Relaxed structures: Ga3NPAs

In Ga3NPAs, every Ga atom was replaced by B, Al or In. Each began in the structure of Ga3NPAs, and the atoms and the lattice relaxed within its symmetry.

In3NPAs (P3m1), relaxed in LDA (VASP):
{"group": "P3m1", "cell": {"a": 3.941, "c": 9.873}, "sites": [["As", "1a", 0, 0, 0.2317], ["In", "1a", 0, 0, 0.9663], ["In", "1b", "1/3", "2/3", 0.6962], ["In", "1c", "2/3", "1/3", 0.3448], ["N", "1b", "1/3", "2/3", 0.9138], ["P", "1c", "2/3", "1/3", 0.5971]]}

Al3NPAs (P3m1), held on the lattice of Ga3NPAs, relaxed in LDA (VASP):
{"group": "P3m1", "cell": {"a": 3.653, "c": 9.054}, "sites": [["Al", "1a", 0, 0, 0.9634], ["Al", "1b", "1/3", "2/3", 0.7026], ["Al", "1c", "2/3", "1/3", 0.3425], ["As", "1a", 0, 0, 0.2302], ["N", "1b", "1/3", "2/3", 0.9105], ["P", "1c", "2/3", "1/3", 0.6008]]}
